Relaxed structures: WMo3STe7

One point defect at a time was put into WMo3STe7: Mo vacancy (site 2 of 3); Te vacancy (site 4 of 7). The perfect cell has 48 atoms. Its lattice was held, and the atoms relaxed.

A neutral Mo vacancy (site 2 of 3) in WMo3STe7 (Pm), 48-atom cell, relaxed in PBE+D3(BJ):
47
Lattice="6.285 6.8275 -0.2481 6.285 -6.8275 -0.2481 -5.1515 0 -13.0527" pbc="T T T"
W 0.178 -1.712 -13.259
W 0.178 1.712 -13.259
W 0.178 -5.106 -13.213
W 0.178 5.106 -13.213
Mo 2.415 -3.419 -13.104
Mo 2.413 0 -13.115
Mo 2.415 3.419 -13.104
Mo -3.874 0 -12.83
Te 4.959 0 -11.844
Te -1.332 -3.388 -11.578
Te -1.317 0 -11.606
Te -1.332 3.388 -11.578
S 1.834 -5.111 -11.489
S 1.81 -1.702 -11.528
S 1.81 1.702 -11.528
S 1.834 5.111 -11.489
Te 3.982 -1.692 -8.906
Te 3.982 1.692 -8.906
Te 4.075 -5.245 -8.729
Te 4.075 5.245 -8.729
Te 0.991 0 -8.48
Te 7.099 0 -8.452
Te 0.752 -3.424 -8.208
Te 0.752 3.424 -8.208
Mo 4.662 -3.361 -6.946
Mo 4.726 0 -6.94
Mo 4.662 3.361 -6.946
Mo 2.4 -5.046 -6.705
Mo 2.36 -1.643 -6.747
Mo 2.36 1.643 -6.747
Mo 2.4 5.046 -6.705
Te 6.306 -1.76 -5.437
Te 6.306 1.76 -5.437
Te -0.048 -1.537 -5.323
Te -0.048 1.537 -5.323
Te 9.357 0 -5.055
Te 3.115 0 -4.759
Te 3.076 -3.352 -4.743
Te 3.076 3.352 -4.743
Te 5.899 -3.436 -2.208
Te 5.904 0 -2.217
Te 5.899 3.436 -2.208
Te -0.393 0 -1.919
Te 9.102 -1.709 -1.681
Te 9.102 1.709 -1.681
Te 2.8 -1.7 -1.427
Te 2.8 1.7 -1.427

A neutral Te vacancy (site 4 of 7) in WMo3STe7 (Pm), 48-atom cell, relaxed in PBE+D3(BJ):
47
Lattice="6.285 6.8275 -0.2481 6.285 -6.8275 -0.2481 -5.1515 0 -13.0527" pbc="T T T"
W 0.141 -5.122 -13.25
W 0.141 5.122 -13.25
W 0.136 -1.71 -13.242
W 0.136 1.71 -13.242
Mo 2.379 -3.4 -13.106
Mo 2.369 0 -13.083
Mo 2.379 3.4 -13.106
Mo -3.911 0 -12.88
Te 4.932 0 -11.843
Te -1.357 -3.426 -11.604
Te -1.374 0 -11.611
Te -1.357 3.426 -11.604
S 1.786 -5.124 -11.526
S 1.767 -1.71 -11.502
S 1.767 1.71 -11.502
S 1.786 5.124 -11.526
Te 4.041 -5.079 -8.92
Te 3.965 -1.696 -8.886
Te 3.965 1.696 -8.886
Te 4.041 5.079 -8.92
Te 7.062 0 -8.513
Te 0.86 -3.435 -8.152
Te 0.834 0 -8.215
Te 0.86 3.435 -8.152
Mo 4.708 0 -6.952
Mo 4.744 -3.369 -6.944
Mo 4.744 3.369 -6.944
Mo 2.498 -5.293 -6.734
Mo 2.437 -1.668 -6.666
Mo -1.655 0 -6.729
Mo 2.437 1.668 -6.666
Mo 2.498 5.293 -6.734
Te 6.404 -1.644 -5.487
Te 6.404 1.644 -5.487
Te 0.035 -1.679 -5.213
Te 0.035 1.679 -5.213
Te 3.143 -3.559 -4.778
Te 3.143 3.559 -4.778
Te 3.165 0 -4.696
Te 5.868 -3.409 -2.206
Te 5.871 0 -2.193
Te 5.868 3.409 -2.206
Te -0.456 0 -1.968
Te 9.051 -1.683 -1.694
Te 9.051 1.683 -1.694
Te 2.769 -1.72 -1.445
Te 2.769 1.72 -1.445
